Relaxed structures: VTaSe4

Biaxial strain was applied to VTaSe4 in the (0001) plane. Positive strain is tensile. The atoms and the rest of the lattice relaxed, so that the only stress is the imposed one.

VTaSe4 (P-6m2), -1% biaxial strain in the (0001) plane, spin-polarized, relaxed in PBE+D3(BJ) (VASP):
{"group": "P-6m2", "cell": {"a": 3.334, "c": 12.515}, "sites": [["Se", "2g", 0, 0, 0.363], ["Se", "2h", "1/3", "2/3", 0.1264], ["Ta", "1d", "1/3", "2/3", 0.5], ["V", "1a", 0, 0, 0]]}

VTaSe4 (P-6m2), -2% biaxial strain in the (0001) plane, spin-polarized, relaxed in PBE+D3(BJ) (VASP):
{"group": "P-6m2", "cell": {"a": 3.3, "c": 12.573}, "sites": [["Se", "2g", 0, 0, 0.3626], ["Se", "2h", "1/3", "2/3", 0.1266], ["Ta", "1d", "1/3", "2/3", 0.5], ["V", "1a", 0, 0, 0]]}

VTaSe4 (P-6m2), -3% biaxial strain in the (0001) plane, spin-polarized, relaxed in PBE+D3(BJ) (VASP):
{"group": "P-6m2", "cell": {"a": 3.266, "c": 12.623}, "sites": [["Se", "2g", 0, 0, 0.3621], ["Se", "2h", "1/3", "2/3", 0.1268], ["Ta", "1d", "1/3", "2/3", 0.5], ["V", "1a", 0, 0, 0]]}

VTaSe4 (P-6m2), -3% biaxial strain in the (0001) plane, other dimensions held, spin-polarized, relaxed in PBE+D3(BJ) (VASP):
{"group": "P-6m2", "cell": {"a": 3.266, "c": 12.457}, "sites": [["Se", "2g", 0, 0, 0.3605], ["Se", "2h", "1/3", "2/3", 0.1281], ["Ta", "1d", "1/3", "2/3", 0.5], ["V", "1a", 0, 0, 0]]}
